Monoclinic SnCO4 from first principles

This crystal was built from SiCO4 (C2; itself made from SiO2 by substitution) by replacing Si by Sn.

VASP relaxed the cell in PBE, with PBE PAW potentials (C, O, Sn_d), a 520 eV cutoff, Gaussian smearing of 0.02 eV. That geometry also served for the hybrid HSE06@PBE (GPAW). A copy was also relaxed with the machine-learned potential MACE-MPA-0+D3(BJ).

Computing times, on virtual CPUs of a shared server
Method | k-points | One run
PBE (VASP) | 5×5×4 | not given
HSE06@PBE (GPAW) | 3×3×2 | 2.2 min on 4 CPUs
MACE-MPA-0+D3(BJ) | n/a | under 1 s on 1 CPU
One run is the wall time to compute the 12-atom cell from scratch, at fixed geometry with those k-points, plus any analysis of its bands, orbitals and charges, which differs between methods.

The cell's proportions changed by 32% as it relaxed. A machine-learned potential finds that this structure, once disturbed, distorts and gains at least 26 meV per atom. The formation energy's elemental references include diamond-cubic C.

The crystal is monoclinic (C2). Its primitive cell in POSCAR format:
SnCO4
1.0
5.3356 -3.0729 -0.0017
5.3356 3.0729 -0.0017
0.0969 0 6.3936
C O Sn
2 8 2
Direct
0.6442 0.5845 0.9982
0.4155 0.3558 0.0018
0.7021 0.6608 0.1576
0.3392 0.2979 0.8424
0.0524 0.3293 0.4527
0.6707 0.9476 0.5473
0.4778 0.2275 0.1686
0.7725 0.5222 0.8314
0.4085 0.5915 0.5
0.4189 0.5811 0
0.3844 0.2864 0.5022
0.7136 0.6156 0.4978

Property | Method and value
Band gap (eV) | PBE gives 2.25, HSE06@PBE gives 4.04
Formation energy (eV/atom) | PBE gives −1.259, MACE-MPA-0+D3(BJ) gives −1.443
Volume per atom (Å³) | PBE gives 17.47, MACE-MPA-0+D3(BJ) gives 16.75
Harmonic-mean electron mass (m_e) | PBE gives 0.694

In PBE the gap is nearly direct; the valence edge is mainly O p; the conduction edge is mainly Sn s and O p. mBJ in the program VASP has no result, as it failed a test of convergence.

At 0 K, MACE-MPA-0+D3(BJ) finds almost no stiffness against one strain.